Orthorhombic MnPt2 from first principles

MnPt2 was derived from VPt2 (Immm) by replacing V by Mn.

r2SCAN: meta-GGA DFT (our DFT code), gave the structure
HSE06: hybrid DFT (our DFT code), relaxed for itself
PBEsol: plane-wave DFT (our DFT code), relaxed for itself
PET-OMat-S: machine-learned potential, relaxed for itself

Computing times, on virtual CPUs of a shared AMD EPYC server
Method | k-points | One run
r2SCAN (our DFT code) | 15×15×15 | 2.5 min on 1 CPU
r2SCAN (VASP) | 15×15×15 | not given
PBEsol (our DFT code) | 15×15×15 | 1.7 min on 1 CPU
r2SCAN+SOC (VASP) | 15×15×15 | not given
r2SCAN+rVV10 (our DFT code) | 15×15×15 | 83 s on 1 CPU
HSE06 (our DFT code) | 12×12×12 | 41 s on 12 CPUs
RPA@PBEsol (VASP) | n/a | not given
PET-OMat-S | n/a | under 1 s on 1 CPU
PBEsol+DMFT (w2dynamics) | 14×14×14 | not given
One run is the wall time to compute the 3-atom cell from scratch, at fixed geometry with those k-points, plus any analysis of its bands, orbitals and charges, which differs between methods. The RPA's time for a cell covers about twenty starts of its program, on the primitive cell and several k-meshes, which count as one run. DMFT's k-points and times are for primitive cells, which can have fewer atoms, and one run covers its bands and all the iterations of its loop.

r2SCAN tends to overstate a metal's moments. The formation energy's elemental references include antiferromagnetic fcc Mn. HSE06 tends to make a metal's bands too wide and its moments too large, so a GGA is often nearer to measurement. The density of states is a broadened average over interpolated bands, and can be 20% or more from the value at the Fermi level itself. Bulk MnPt2 was computed with parallel spins. At its relaxed geometry under PBEsol, the lower of two antiparallel starts ends about 140 meV per magnetic atom lower, so the moment, gap and stability given are not the ground state's. That test may not hold for r2SCAN, which finds much larger moments.

{"space_group": "Immm (No. 71)", "abc_angstrom": [2.79, 3.744, 8.661], "angles": [90, 90, 90], "sites": [["Mn", "2a", 0, 0, 0], ["Pt", "4i", 0, 0, 0.3391]]}

At 0 K, r2SCAN finds no imaginary vibration at the zone centre. The RPA's numerical error is about 5 meV per atom in a crystal with a clear gap and 15 in one without (40 in a magnetic metal), or at times three times that, so it doesn't resolve smaller differences. Its formation energies count from magnetic elements whose own energies can be 0.1 to 0.2 eV per atom off. In RPA@PBEsol (VASP), at the r2SCAN geometry and so with some strain energy, this crystal's formation energy from the elements is −0.363 eV/atom.

Formation energy (eV/atom): r2SCAN gives −0.454, HSE06 gives −0.531, PBEsol gives −0.214, PET-OMat-S gives −0.307
Spin moment per atom (μB): r2SCAN gives 1.41, HSE06 gives 1.56, PBEsol gives 1.12
Volume per atom (Å³): r2SCAN gives 15.08, HSE06 gives 15.37, PBEsol gives 14.30, PET-OMat-S gives 15.01
Bulk modulus (GPa): PBEsol gives 211, PET-OMat-S gives 125
Density of states at E_F (states/eV per atom): r2SCAN gives 0.93, HSE06 gives 0.48, PBEsol gives 1.14
Shear modulus (GPa): PBEsol gives 75, PET-OMat-S gives 61

It has no band gap in r2SCAN, and the states at the Fermi level are mainly Pt d. It has none in HSE06 either. Dynamical mean-field theory (PBEsol+DMFT in w2dynamics; U = 6 eV and J = 0.76 eV on Mn d) describes the paramagnet at 600 K. Such results depend on U and J. The paramagnet is a bad metal, in which d electrons of Mn scatter too strongly to form quasiparticles, so it has no mass enhancement. It has unscreened d moments of up to 3.8 μB.